Relaxed structures from a DFT study of H on N's site in Si3N4 (P63/m); 2c (on the threefold axis) N site

They can include metastable forms, forms that only their symmetry keeps from distorting, and reference structures, such as a clean host or a free molecule. Many lattices were held, and may come from another functional.

A supercell with the defect (1 H, 47 N and 36 Si atoms, charge +2), relaxed in r2SCAN:
84
Lattice="3.8027 -6.5864 5.8111 -7.6053 0 5.8111 -3.8027 -6.5864 -5.8111" pbc="T T T"
N -2.787 -8.766 -2.176
N -6.192 -6.385 -2.18
N -2.421 -4.615 -2.177
N -1.033 -11.002 -0.73
Si -3.623 -9.276 -0.747
N -5.19 -8.564 -0.727
N -9.021 -6.784 -0.716
N -1.399 -6.795 -0.72
Si -6.208 -5.447 -0.728
Si -1.589 -5.048 -0.722
N -4.826 -4.393 -0.733
N -1.379 -1.965 -0.735
Si -0.245 -10.655 0.73
H -0.287 -8.905 0.727
N -2.829 -8.771 0.723
Si -6.015 -8.109 0.728
Si -8.987 -7.739 0.731
Si -1.554 -7.67 0.724
N -6.178 -6.386 0.725
N -2.434 -4.629 0.726
Si -4.014 -3.911 0.723
N -3.802 -2.197 0.703
Si -2.211 -1.52 0.725
N -7.606 -8.775 0.752
Si -2.452 -12.033 2.185
Si -5.407 -11.66 2.176
N -3.816 -10.983 2.179
N -1.031 -11.006 2.187
Si -3.618 -9.278 2.191
N -5.189 -8.557 2.194
N -9.016 -6.792 2.187
N -1.392 -6.798 2.168
Si -6.207 -5.441 2.17
Si 1.38 -5.38 2.213
Si -9.187 -5.072 2.192
Si -1.593 -5.048 2.179
N -7.598 -4.407 2.178
N -4.83 -4.394 2.174
N -0.005 -4.38 2.172
Si -7.323 -2.721 2.207
Si 0.204 -2.657 2.175
N -1.381 -1.972 2.175
N 0.02 -8.786 3.531
N -6.224 -11.19 3.638
Si -7.803 -10.494 3.639
Si -0.202 -10.502 3.632
N -2.756 -8.784 3.614
Si -6.019 -8.084 3.635
Si 1.597 -8.086 3.633
Si -8.995 -7.75 3.633
Si -1.367 -7.752 3.624
N -6.195 -6.37 3.637
N 1.403 -6.371 3.628
N -2.437 -4.632 3.624
Si -4.011 -3.902 3.626
N -6.561 -2.187 3.649
N -3.799 -2.191 3.631
Si -2.212 -1.521 3.629
Si -5.172 -1.149 3.64
N -7.599 -8.777 3.735
Si -5.385 -11.653 5.077
N -3.793 -10.993 5.089
Si -3.522 -9.309 5.063
N -5.103 -8.523 5.066
N -1.401 -6.804 5.072
Si -6.223 -5.381 5.053
Si 1.349 -5.439 5.09
Si -1.608 -5.078 5.08
N -7.609 -4.379 5.092
N -4.816 -4.397 5.083
N -0.017 -4.398 5.081
Si -7.394 -2.657 5.094
N -6.228 -11.159 6.542
N -2.798 -8.74 6.538
Si -5.425 -7.822 6.539
Si -1.366 -7.732 6.537
N 1.404 -6.381 6.538
N -6.153 -6.336 6.539
N -2.442 -4.632 6.534
Si -4.011 -3.9 6.538
N -6.589 -2.166 6.541
N -5.101 -8.521 8.01
N -1.412 -6.794 7.993
N -4.815 -4.392 8.002

A supercell with the defect (1 H, 119 N and 90 Si atoms, charge +2), relaxed in r2SCAN:
210
Lattice="0 -13.1728 0 -11.408 -6.5864 0 0 0 -14.5277" pbc="T T T"
N -10.032 -17.739 -13.801
N -6.603 -15.326 -13.801
Si -9.227 -14.412 -13.801
Si -5.169 -14.317 -13.801
N -2.398 -12.968 -13.801
N -9.96 -12.928 -13.801
N -6.247 -11.214 -13.801
Si -0.248 -10.655 -13.801
Si -7.818 -10.485 -13.801
H -0.289 -8.909 -13.801
N -10.391 -8.759 -13.801
N -7.611 -8.775 -13.801
N -2.829 -8.774 -13.801
Si -6.019 -8.111 -13.801
Si -8.992 -7.739 -13.801
Si -1.558 -7.671 -13.801
N -6.185 -6.388 -13.801
N -2.437 -4.634 -13.801
Si -4.018 -3.913 -13.801
N -3.805 -2.199 -13.801
Si -2.213 -1.524 -13.801
N -3.818 -10.985 -12.351
N -9.032 -6.784 -12.353
N -1.397 -6.801 -12.357
N -7.598 -4.408 -12.356
N -0.006 -4.383 -12.36
N -1.379 -1.97 -12.35
Si -9.189 -18.24 -12.336
Si -7.322 -15.896 -12.319
N -8.906 -15.108 -12.328
N -5.214 -13.381 -12.346
Si -10.029 -11.97 -12.312
Si -2.456 -12.035 -12.341
Si -5.413 -11.659 -12.344
N -8.621 -10.988 -12.344
N -1.032 -11.007 -12.342
Si -3.624 -9.277 -12.327
Si -11.2 -9.244 -12.348
N -5.189 -8.56 -12.345
Si -6.21 -5.451 -12.346
Si -1.594 -5.049 -12.346
N -4.83 -4.402 -12.349
N -11.397 -15.371 -10.999
N -10.022 -17.774 -10.898
N -6.559 -15.362 -10.881
Si -9.816 -14.672 -10.888
Si -5.165 -14.325 -10.885
N -10.003 -12.957 -10.898
N -2.392 -12.969 -10.893
N -6.235 -11.203 -10.893
Si -7.812 -10.489 -10.884
Si -0.2 -10.504 -10.89
N -10.392 -8.762 -10.898
N -7.611 -8.774 -10.899
N -2.784 -8.769 -10.9
Si -6.019 -8.105 -10.886
Si -1.385 -7.756 -10.893
Si -8.994 -7.738 -10.892
N -6.192 -6.382 -10.893
N -2.432 -4.634 -10.9
Si -4.014 -3.912 -10.89
N -3.793 -2.198 -10.9
Si -2.205 -1.522 -10.89
N -8.98 -15.139 -9.453
N -1.396 -6.803 -9.453
N 0 -4.393 -9.452
Si -9.191 -18.241 -9.435
Si -7.39 -15.849 -9.432
N -5.206 -13.377 -9.441
Si -10.023 -12.009 -9.429
Si -2.42 -12.015 -9.438
Si -5.393 -11.653 -9.438
N -8.623 -10.994 -9.441
N -3.8 -10.976 -9.449
N -1.014 -10.989 -9.449
Si -11.197 -9.26 -9.439
Si -3.596 -9.261 -9.434
N -5.177 -8.556 -9.442
N -9.02 -6.789 -9.445
Si -6.219 -5.431 -9.438
Si -1.589 -5.074 -9.441
N -7.603 -4.389 -9.449
N -4.818 -4.411 -9.442
N -1.373 -1.972 -9.442
N -10.029 -17.786 -7.99
N -11.403 -15.368 -8.012
N -6.588 -15.342 -7.988
Si -9.813 -14.69 -7.989
Si -5.179 -14.327 -7.986
N -9.995 -12.967 -7.99
N -2.384 -12.964 -7.991
N -6.228 -11.202 -7.99
Si -7.811 -10.495 -7.986
Si -0.204 -10.499 -7.988
N -10.387 -8.764 -7.991
N -7.604 -8.779 -7.992
N -2.782 -8.76 -7.991
Si -6.013 -8.103 -7.987
Si -8.987 -7.742 -7.988
Si -1.379 -7.744 -7.989
N -6.195 -6.379 -7.99
N -2.426 -4.627 -7.992
Si -4.008 -3.913 -7.988
N -3.799 -2.196 -7.992
Si -2.208 -1.518 -7.988
Si -9.193 -18.241 -6.537
Si -7.394 -15.847 -6.537
N -8.981 -15.145 -6.537
N -5.205 -13.377 -6.537
Si -10.022 -12.015 -6.537
Si -2.418 -12.015 -6.537
Si -5.391 -11.653 -6.537
N -11.405 -10.979 -6.537
N -8.621 -10.997 -6.537
N -3.799 -10.975 -6.537
N -1.015 -10.991 -6.537
Si -11.196 -9.261 -6.537
Si -3.593 -9.259 -6.537
N -5.175 -8.554 -6.537
N -9.016 -6.791 -6.537
N -1.399 -6.796 -6.537
Si -6.22 -5.43 -6.537
Si -1.587 -5.071 -6.537
N -7.603 -4.39 -6.537
N -4.818 -4.41 -6.537
N -1.373 -1.972 -6.537
N -10.029 -17.786 -5.084
N -11.403 -15.368 -5.063
N -6.588 -15.342 -5.087
Si -9.813 -14.69 -5.086
Si -5.179 -14.327 -5.088
N -9.995 -12.967 -5.085
N -2.384 -12.964 -5.084
N -6.228 -11.202 -5.085
Si -7.811 -10.495 -5.089
Si -0.204 -10.499 -5.086
N -10.387 -8.764 -5.084
N -7.604 -8.779 -5.082
N -2.782 -8.76 -5.084
Si -6.013 -8.103 -5.088
Si -8.987 -7.742 -5.086
Si -1.379 -7.744 -5.086
N -6.196 -6.379 -5.085
N -2.426 -4.627 -5.082
Si -4.008 -3.913 -5.087
N -3.799 -2.196 -5.082
Si -2.208 -1.518 -5.087
Si -9.191 -18.241 -3.64
Si -7.39 -15.849 -3.643
N -8.98 -15.139 -3.621
N -5.206 -13.377 -3.633
Si -10.023 -12.009 -3.645
Si -2.42 -12.015 -3.637
Si -5.393 -11.653 -3.637
N -8.623 -10.994 -3.634
N -3.8 -10.976 -3.626
N -1.014 -10.989 -3.625
Si -11.197 -9.26 -3.636
Si -3.596 -9.261 -3.64
N -5.177 -8.556 -3.632
N -9.02 -6.789 -3.63
N -1.396 -6.803 -3.621
Si -6.219 -5.431 -3.637
Si -1.589 -5.074 -3.634
N -7.603 -4.389 -3.625
N -4.818 -4.411 -3.632
N 0 -4.393 -3.623
N -1.373 -1.972 -3.632
N -10.022 -17.774 -2.177
N -6.559 -15.362 -2.193
Si -9.816 -14.672 -2.187
Si -5.165 -14.325 -2.19
N -10.003 -12.957 -2.177
N -2.392 -12.969 -2.181
N -6.235 -11.203 -2.182
Si -7.812 -10.489 -2.19
Si -0.2 -10.504 -2.184
N -10.392 -8.762 -2.177
N -7.611 -8.774 -2.176
N -2.784 -8.769 -2.175
Si -6.019 -8.105 -2.188
Si -1.385 -7.756 -2.182
Si -8.994 -7.738 -2.182
N -6.192 -6.382 -2.182
N -2.432 -4.634 -2.175
Si -4.014 -3.912 -2.184
N -3.793 -2.198 -2.175
Si -2.205 -1.522 -2.185
N -11.397 -15.371 -2.076
Si -7.322 -15.896 -0.756
Si -10.029 -11.97 -0.763
Si -9.189 -18.24 -0.739
N -8.906 -15.108 -0.747
N -5.215 -13.381 -0.729
Si -2.456 -12.035 -0.734
Si -5.413 -11.659 -0.73
N -8.621 -10.988 -0.73
N -3.818 -10.985 -0.723
N -1.032 -11.007 -0.733
Si -3.624 -9.277 -0.748
Si -11.2 -9.244 -0.727
N -5.189 -8.56 -0.73
N -9.032 -6.784 -0.721
N -1.397 -6.801 -0.718
Si -6.21 -5.451 -0.729
Si -1.594 -5.049 -0.728
N -7.598 -4.408 -0.718
N -4.83 -4.402 -0.725
N -0.006 -4.383 -0.714
N -1.379 -1.97 -0.724

A supercell with the defect (1 H, 47 N and 36 Si atoms, charge +2), relaxed in HSE06:
84
Lattice="3.7991 -6.5802 5.8041 -7.5982 0 5.8041 -3.7991 -6.5802 -5.8041" pbc="T T T"
N -2.781 -8.759 -2.174
N -6.185 -6.381 -2.177
N -2.419 -4.612 -2.174
N -1.032 -10.991 -0.729
Si -3.616 -9.269 -0.746
N -5.182 -8.557 -0.726
N -9.01 -6.777 -0.715
N -1.395 -6.789 -0.719
Si -6.203 -5.444 -0.727
Si -1.586 -5.043 -0.721
N -4.823 -4.389 -0.732
N -1.374 -1.965 -0.734
Si -0.246 -10.647 0.729
H -0.275 -8.89 0.725
N -2.823 -8.764 0.722
Si -6.007 -8.103 0.727
Si -8.976 -7.732 0.73
Si -1.552 -7.663 0.723
N -6.17 -6.382 0.724
N -2.433 -4.626 0.725
Si -4.011 -3.907 0.723
N -3.798 -2.195 0.702
Si -2.207 -1.522 0.724
N -7.597 -8.767 0.751
Si -2.449 -12.024 2.183
Si -5.401 -11.647 2.173
N -3.811 -10.974 2.177
N -1.031 -10.995 2.184
Si -3.611 -9.27 2.188
N -5.181 -8.55 2.191
N -9.006 -6.786 2.184
N -1.388 -6.792 2.165
Si -6.202 -5.438 2.167
Si 1.381 -5.377 2.21
Si -9.178 -5.066 2.189
Si -1.59 -5.043 2.176
N -7.59 -4.404 2.176
N -4.827 -4.389 2.172
N -0.003 -4.378 2.169
Si -7.312 -2.719 2.205
Si 0.208 -2.657 2.172
N -1.377 -1.973 2.173
N 0.023 -8.779 3.527
N -6.218 -11.18 3.634
Si -7.796 -10.483 3.634
Si -0.203 -10.492 3.628
N -2.749 -8.777 3.609
Si -6.011 -8.08 3.63
Si 1.598 -8.082 3.629
Si -8.983 -7.743 3.628
Si -1.361 -7.744 3.62
N -6.187 -6.366 3.633
N 1.404 -6.367 3.623
N -2.435 -4.627 3.62
Si -4.008 -3.898 3.621
N -6.551 -2.186 3.645
N -3.793 -2.189 3.626
Si -2.208 -1.522 3.625
Si -5.163 -1.147 3.636
N -7.59 -8.769 3.731
Si -6.215 -5.379 5.047
Si -5.38 -11.642 5.072
N -3.788 -10.983 5.084
Si -3.515 -9.301 5.056
N -5.095 -8.516 5.059
N -1.397 -6.796 5.065
Si 1.348 -5.437 5.083
Si -1.605 -5.072 5.074
N -7.6 -4.377 5.086
N -4.811 -4.393 5.076
N -0.015 -4.395 5.074
Si -7.382 -2.657 5.088
N -6.223 -11.148 6.534
N -2.796 -8.726 6.53
Si -5.414 -7.818 6.531
Si -1.362 -7.724 6.529
N 1.406 -6.377 6.53
N -6.139 -6.333 6.532
N -2.439 -4.628 6.527
Si -4.007 -3.896 6.53
N -6.579 -2.165 6.534
N -5.092 -8.515 8.002
N -1.408 -6.786 7.983
N -4.81 -4.388 7.993

A supercell with the defect (1 H, 47 N and 36 Si atoms, charge +2), relaxed in PBEsol:
84
Lattice="3.8129 -6.6042 5.8211 -7.6259 0 5.8211 -3.8129 -6.6042 -5.8211" pbc="T T T"
N -2.782 -8.789 -2.181
N -6.209 -6.413 -2.184
N -2.436 -4.62 -2.18
N -1.046 -11.032 -0.732
Si -3.616 -9.303 -0.748
N -5.193 -8.597 -0.728
N -9.04 -6.792 -0.717
N -1.396 -6.802 -0.723
Si -6.232 -5.473 -0.729
Si -1.597 -5.051 -0.723
N -4.853 -4.404 -0.734
N -1.375 -1.983 -0.734
Si -0.253 -10.675 0.731
H -0.258 -8.912 0.727
N -2.817 -8.795 0.724
Si -6.024 -8.144 0.729
Si -9.002 -7.752 0.732
Si -1.537 -7.685 0.725
N -6.196 -6.415 0.726
N -2.449 -4.634 0.727
Si -4.037 -3.919 0.725
N -3.814 -2.202 0.703
Si -2.213 -1.538 0.727
N -7.625 -8.8 0.755
Si -2.464 -12.075 2.188
Si -5.424 -11.678 2.18
N -3.824 -11.013 2.183
N -1.045 -11.035 2.191
Si -3.611 -9.304 2.193
N -5.193 -8.59 2.196
N -9.035 -6.801 2.19
N -1.388 -6.804 2.173
Si -6.232 -5.468 2.174
Si 1.378 -5.408 2.216
Si -9.216 -5.075 2.196
Si -1.6 -5.05 2.182
N -7.617 -4.422 2.182
N -4.858 -4.404 2.178
N -0.003 -4.393 2.174
Si -7.328 -2.732 2.213
Si 0.219 -2.668 2.178
N -1.377 -1.99 2.179
N 0.021 -8.81 3.532
N -6.246 -11.211 3.644
Si -7.835 -10.521 3.645
Si -0.215 -10.527 3.639
N -2.749 -8.805 3.619
Si -6.03 -8.121 3.639
Si 1.606 -8.122 3.642
Si -9.01 -7.762 3.638
Si -1.36 -7.762 3.631
N -6.214 -6.401 3.643
N 1.406 -6.401 3.635
N -2.451 -4.636 3.63
Si -4.035 -3.911 3.632
N -3.807 -2.197 3.639
Si -2.211 -1.539 3.636
Si -5.176 -1.142 3.647
N -7.62 -8.802 3.746
N -6.565 -2.192 3.657
Si -5.403 -11.674 5.086
N -3.801 -11.025 5.099
Si -3.517 -9.338 5.07
N -5.111 -8.563 5.069
N -1.399 -6.81 5.081
Si 1.347 -5.465 5.099
Si -6.246 -5.409 5.062
Si -1.615 -5.079 5.089
N -7.629 -4.393 5.102
N -4.839 -4.413 5.092
N -0.014 -4.41 5.089
Si -7.4 -2.668 5.103
N -2.803 -8.75 6.55
Si -1.363 -7.741 6.549
N -2.453 -4.636 6.546
Si -4.033 -3.91 6.549
N -6.249 -11.181 6.554
Si -5.433 -7.862 6.55
N -6.174 -6.37 6.551
N 1.408 -6.41 6.55
N -6.593 -2.171 6.553
N -5.108 -8.561 8.031
N -1.409 -6.8 8.008
N -4.837 -4.409 8.015
